Relaxed structures: GaAl2BAs4

In GaAl2BAs4, one Ga atom in 4 was replaced by Si, Ge or Sn. All runs used one cell of 32 atoms, in which the atoms and the lattice relaxed.

GaAl2BAs4 (R3m), relaxed in r2SCAN (our DFT code):
{"group": "R3m", "cell": {"a": 3.871, "c": 38.129}, "sites": [["Al", "3a", 0, 0, 0.5038], ["Al", "3a", 0, 0, 0.7496], ["As", "3a", 0, 0, 0.0598], ["As", "3a", 0, 0, 0.3063], ["As", "3a", 0, 0, 0.5685], ["As", "3a", 0, 0, 0.8138], ["B", "3a", 0, 0, 0.2522], ["Ga", "3a", 0, 0, 0.996]]}

GaAl2BAs4 (R3m), relaxed in PBEsol (our DFT code):
{"group": "R3m", "cell": {"a": 3.858, "c": 38.124}, "sites": [["Al", "3a", 0, 0, 0.2503], ["Al", "3a", 0, 0, 0.4958], ["As", "3a", 0, 0, 0.1862], ["As", "3a", 0, 0, 0.4312], ["As", "3a", 0, 0, 0.694], ["As", "3a", 0, 0, 0.9404], ["B", "3a", 0, 0, 0.748], ["Ga", "3a", 0, 0, 0.0041]]}

GaAl2BAs4 (R3m), relaxed in mBEEF (VASP):
{"group": "R3m", "cell": {"a": 3.861, "c": 38.165}, "sites": [["Al", "3a", 0, 0, 0.5038], ["Al", "3a", 0, 0, 0.7497], ["As", "3a", 0, 0, 0.06], ["As", "3a", 0, 0, 0.3061], ["As", "3a", 0, 0, 0.5684], ["As", "3a", 0, 0, 0.8138], ["B", "3a", 0, 0, 0.252], ["Ga", "3a", 0, 0, 0.9962]]}

Si substituting for Ga in GaAl2BAs4 (R3m), 1 in 4, relaxed in r2SCAN (our DFT code):
{"group": "R3m", "cell": {"a": 7.75, "c": 37.846}, "sites": [["Al", "3a", 0, 0, 0.5042], ["Al", "3a", 0, 0, 0.7501], ["Al", "9b", 0.0003, 0.5001, 0.5042], ["Al", "9b", 0.167, 0.334, 0.0827], ["As", "3a", 0, 0, 0.0576], ["As", "3a", 0, 0, 0.3058], ["As", "3a", 0, 0, 0.5699], ["As", "3a", 0, 0, 0.8142], ["As", "9b", 0.0007, 0.5004, 0.569], ["As", "9b", 0.0011, 0.5006, 0.8139], ["As", "9b", 0.167, 0.334, 0.3934], ["As", "9b", 0.1676, 0.3352, 0.6398], ["B", "3a", 0, 0, 0.2513], ["B", "9b", 0.169, 0.3381, 0.5848], ["Ga", "9b", 0.0045, 0.5022, 0.9962], ["Si", "3a", 0, 0, 0.9946]]}

Si substituting for Ga in GaAl2BAs4 (R3m), 1 in 4, relaxed in PBEsol (our DFT code):
{"group": "R3m", "cell": {"a": 7.722, "c": 37.857}, "sites": [["Al", "3a", 0, 0, 0.2497], ["Al", "3a", 0, 0, 0.4955], ["Al", "9b", 0.0001, 0.5, 0.2505], ["Al", "9b", 0.1668, 0.3336, 0.8288], ["As", "3a", 0, 0, 0.1857], ["As", "3a", 0, 0, 0.4298], ["As", "3a", 0, 0, 0.6946], ["As", "3a", 0, 0, 0.9428], ["As", "9b", 0.0007, 0.5003, 0.9401], ["As", "9b", 0.001, 0.5005, 0.6939], ["As", "9b", 0.1669, 0.3339, 0.764], ["As", "9b", 0.1673, 0.3346, 0.5194], ["B", "3a", 0, 0, 0.7489], ["B", "9b", 0.0043, 0.5021, 0.7487], ["Ga", "9b", 0.169, 0.338, 0.3371], ["Si", "3a", 0, 0, 0.0057]]}

Si substituting for Ga in GaAl2BAs4 (R3m), 1 in 4, relaxed in mBEEF (VASP):
{"group": "R3m", "cell": {"a": 7.73, "c": 37.863}, "sites": [["Al", "3a", 0, 0, 0.2496], ["Al", "3a", 0, 0, 0.4958], ["Al", "9b", 0, 0.5, 0.4958], ["Al", "9b", 0.0005, 0.5003, 0.2506], ["As", "3a", 0, 0, 0.1856], ["As", "3a", 0, 0, 0.4302], ["As", "3a", 0, 0, 0.6939], ["As", "3a", 0, 0, 0.9425], ["As", "9b", 0.0011, 0.5006, 0.9398], ["As", "9b", 0.0035, 0.5017, 0.6938], ["As", "9b", 0.167, 0.3341, 0.7644], ["As", "9b", 0.1672, 0.3344, 0.5195], ["B", "3a", 0, 0, 0.7483], ["B", "9b", 0.0055, 0.5028, 0.7486], ["Ga", "9b", 0.1674, 0.3348, 0.3371], ["Si", "3a", 0, 0, 0.0055]]}

Ge substituting for Ga in GaAl2BAs4 (R3m), 1 in 4, relaxed in r2SCAN (our DFT code):
{"group": "R3m", "cell": {"a": 7.763, "c": 38.108}, "sites": [["Al", "3a", 0, 0, 0.504], ["Al", "3a", 0, 0, 0.75], ["Al", "9b", 0.0003, 0.5001, 0.5041], ["Al", "9b", 0.1672, 0.3344, 0.0833], ["As", "3a", 0, 0, 0.0601], ["As", "3a", 0, 0, 0.3058], ["As", "3a", 0, 0, 0.5687], ["As", "3a", 0, 0, 0.814], ["As", "9b", 0.0005, 0.5003, 0.8141], ["As", "9b", 0.0008, 0.5004, 0.5687], ["As", "9b", 0.0062, 0.5031, 0.3057], ["As", "9b", 0.1668, 0.3336, 0.3935], ["B", "3a", 0, 0, 0.2514], ["B", "9b", 0.1677, 0.3355, 0.5846], ["Ga", "9b", 0.0035, 0.5017, 0.9964], ["Ge", "3a", 0, 0, 0.9949]]}

Ge substituting for Ga in GaAl2BAs4 (R3m), 1 in 4, relaxed in PBEsol (our DFT code):
{"group": "R3m", "cell": {"a": 7.735, "c": 38.109}, "sites": [["Al", "3a", 0, 0, 0.2499], ["Al", "3a", 0, 0, 0.4957], ["Al", "9b", 0.0008, 0.5004, 0.2499], ["Al", "9b", 0.1668, 0.3336, 0.829], ["As", "3a", 0, 0, 0.186], ["As", "3a", 0, 0, 0.4309], ["As", "3a", 0, 0, 0.6945], ["As", "3a", 0, 0, 0.9404], ["As", "9b", 0.0002, 0.5001, 0.9401], ["As", "9b", 0.167, 0.3339, 0.5193], ["As", "9b", 0.1671, 0.3342, 0.7643], ["As", "9b", 0.17, 0.3401, 0.0279], ["B", "3a", 0, 0, 0.7488], ["B", "9b", 0.0023, 0.5011, 0.7488], ["Ga", "9b", 0.1685, 0.3371, 0.3369], ["Ge", "3a", 0, 0, 0.0054]]}

Ge substituting for Ga in GaAl2BAs4 (R3m), 1 in 4, relaxed in mBEEF (VASP):
{"group": "R3m", "cell": {"a": 7.742, "c": 38.19}, "sites": [["Al", "3a", 0, 0, 0.5041], ["Al", "3a", 0, 0, 0.7501], ["Al", "9b", 0.1667, 0.3333, 0.8373], ["Al", "9b", 0.1675, 0.335, 0.0835], ["As", "3a", 0, 0, 0.061], ["As", "3a", 0, 0, 0.3058], ["As", "3a", 0, 0, 0.5686], ["As", "3a", 0, 0, 0.814], ["As", "9b", 0.001, 0.5005, 0.5685], ["As", "9b", 0.004, 0.502, 0.3053], ["As", "9b", 0.1667, 0.3334, 0.1474], ["As", "9b", 0.1669, 0.3338, 0.3935], ["B", "3a", 0, 0, 0.2516], ["B", "9b", 0.1681, 0.3362, 0.5845], ["Ga", "9b", 0.0007, 0.5004, 0.9962], ["Ge", "3a", 0, 0, 0.9957]]}

Sn substituting for Ga in GaAl2BAs4 (R3m), 1 in 4, relaxed in r2SCAN (our DFT code):
{"group": "R3m", "cell": {"a": 7.806, "c": 38.135}, "sites": [["Al", "3a", 0, 0, 0.2499], ["Al", "3a", 0, 0, 0.4961], ["Al", "9b", 0.0061, 0.5031, 0.2493], ["Al", "9b", 0.1671, 0.3341, 0.8292], ["As", "3a", 0, 0, 0.1859], ["As", "3a", 0, 0, 0.4318], ["As", "3a", 0, 0, 0.6946], ["As", "3a", 0, 0, 0.936], ["As", "9b", 0.0001, 0.5, 0.1855], ["As", "9b", 0.0005, 0.5002, 0.4312], ["As", "9b", 0.0008, 0.5004, 0.94], ["As", "9b", 0.1758, 0.3517, 0.0287], ["B", "3a", 0, 0, 0.7491], ["B", "9b", 0.1672, 0.3345, 0.083], ["Ga", "9b", 0.1692, 0.3385, 0.3373], ["Sn", "3a", 0, 0, 0.004]]}

Sn substituting for Ga in GaAl2BAs4 (R3m), 1 in 4, relaxed in PBEsol (our DFT code):
{"group": "R3m", "cell": {"a": 7.776, "c": 38.143}, "sites": [["Al", "3a", 0, 0, 0.5045], ["Al", "3a", 0, 0, 0.75], ["Al", "9b", 0.001, 0.5005, 0.5044], ["Al", "9b", 0.1703, 0.3406, 0.0841], ["As", "3a", 0, 0, 0.0644], ["As", "3a", 0, 0, 0.3048], ["As", "3a", 0, 0, 0.5688], ["As", "3a", 0, 0, 0.814], ["As", "9b", 0.0003, 0.5001, 0.569], ["As", "9b", 0.018, 0.509, 0.3043], ["As", "9b", 0.1668, 0.3337, 0.148], ["As", "9b", 0.1672, 0.3343, 0.3929], ["B", "3a", 0, 0, 0.2506], ["B", "9b", 0.1669, 0.3339, 0.5835], ["Ga", "9b", 0.0056, 0.5028, 0.9959], ["Sn", "3a", 0, 0, 0.9964]]}

Sn substituting for Ga in GaAl2BAs4 (R3m), 1 in 4, relaxed in mBEEF (VASP):
{"group": "R3m", "cell": {"a": 7.783, "c": 38.302}, "sites": [["Al", "3a", 0, 0, 0.2501], ["Al", "3a", 0, 0, 0.4955], ["Al", "9b", 0.0065, 0.5033, 0.2489], ["Al", "9b", 0.1673, 0.3347, 0.8294], ["As", "3a", 0, 0, 0.1864], ["As", "3a", 0, 0, 0.4317], ["As", "3a", 0, 0, 0.6949], ["As", "3a", 0, 0, 0.9347], ["As", "9b", 0.0004, 0.5002, 0.94], ["As", "9b", 0.0012, 0.5006, 0.1853], ["As", "9b", 0.1685, 0.337, 0.765], ["As", "9b", 0.1743, 0.3486, 0.0292], ["B", "3a", 0, 0, 0.7491], ["B", "9b", 0.0047, 0.5023, 0.7497], ["Ga", "9b", 0.1682, 0.3365, 0.3374], ["Sn", "3a", 0, 0, 0.0029]]}
